Relaxed structures: MnS

In MnS, one Mn atom in 16 was replaced by Zn, Ga or Bi. All runs used one cell of 32 atoms, in which the atoms and the lattice relaxed.

Zn substituting for Mn in MnS (I-4m2), 1 in 16, spin-polarized, relaxed in r2SCAN:
{"group": "I-42m", "cell": {"a": 11.141, "c": 10.936}, "sites": [["Mn", "2b", 0, 0, 0.5], ["Mn", "4c", 0, 0.5, 0], ["Mn", "8i", 0.2482, 0.2482, 0.999], ["Mn", "16j", 0.0006, 0.2499, 0.2498], ["S", "8i", 0.1221, 0.1221, 0.8775], ["S", "8i", 0.1257, 0.1257, 0.3757], ["S", "16j", 0.1249, 0.3745, 0.625], ["Zn", "2a", 0, 0, 0]]}

Zn substituting for Mn in MnS (I-4m2), 1 in 16, spin-polarized, relaxed in PBE:
{"group": "I-42m", "cell": {"a": 11.061, "c": 10.769}, "sites": [["Mn", "2b", 0, 0, 0.5], ["Mn", "4c", 0, 0.5, 0], ["Mn", "8i", 0.2485, 0.2485, 0.9983], ["Mn", "16j", 0.0007, 0.2512, 0.2511], ["S", "8i", 0.1239, 0.1239, 0.8754], ["S", "8i", 0.1255, 0.1255, 0.3757], ["S", "16j", 0.125, 0.3746, 0.1242], ["Zn", "2a", 0, 0, 0]]}

Ga substituting for Mn in MnS (I-4m2), 1 in 16, spin-polarized, relaxed in r2SCAN:
{"group": "I-42m", "cell": {"a": 11.115, "c": 11.012}, "sites": [["Ga", "2a", 0, 0, 0], ["Mn", "2b", 0, 0, 0.5], ["Mn", "4c", 0, 0.5, 0], ["Mn", "8i", 0.2483, 0.2483, 0.0007], ["Mn", "16j", 0.0008, 0.2505, 0.7469], ["S", "8i", 0.1229, 0.1229, 0.8732], ["S", "8i", 0.1261, 0.1261, 0.3767], ["S", "16j", 0.1234, 0.3735, 0.1251]]}

Ga substituting for Mn in MnS (I-4m2), 1 in 16, spin-polarized, relaxed in PBE:
{"group": "I-42m", "cell": {"a": 11.035, "c": 10.814}, "sites": [["Ga", "2a", 0, 0, 0], ["Mn", "2b", 0, 0, 0.5], ["Mn", "4c", 0, 0.5, 0], ["Mn", "8i", 0.2484, 0.2484, 0.0005], ["Mn", "16j", 0.0006, 0.2515, 0.2536], ["S", "8i", 0.1235, 0.1235, 0.8725], ["S", "8i", 0.1261, 0.1261, 0.3769], ["S", "16j", 0.1238, 0.3737, 0.1249]]}

Bi substituting for Mn in MnS (I-4m2), 1 in 16, spin-polarized, relaxed in r2SCAN:
{"group": "I-42m", "cell": {"a": 11.207, "c": 11.121}, "sites": [["Bi", "2a", 0, 0, 0], ["Mn", "2b", 0, 0, 0.5], ["Mn", "4c", 0, 0.5, 0], ["Mn", "8i", 0.2474, 0.2474, 0.5004], ["Mn", "16j", 0.0015, 0.2551, 0.2571], ["S", "8i", 0.1238, 0.1238, 0.3756], ["S", "8i", 0.1404, 0.1404, 0.8549], ["S", "16j", 0.1218, 0.3728, 0.1225]]}

Bi substituting for Mn in MnS (I-4m2), 1 in 16, spin-polarized, relaxed in PBE:
{"group": "I-42m", "cell": {"a": 11.133, "c": 10.889}, "sites": [["Bi", "2a", 0, 0, 0], ["Mn", "2b", 0, 0, 0.5], ["Mn", "4c", 0, 0.5, 0], ["Mn", "8i", 0.2462, 0.2462, 0.5007], ["Mn", "16j", 0.0012, 0.2555, 0.2579], ["S", "8i", 0.1234, 0.1234, 0.3748], ["S", "8i", 0.142, 0.142, 0.8554], ["S", "16j", 0.1215, 0.3725, 0.1225]]}
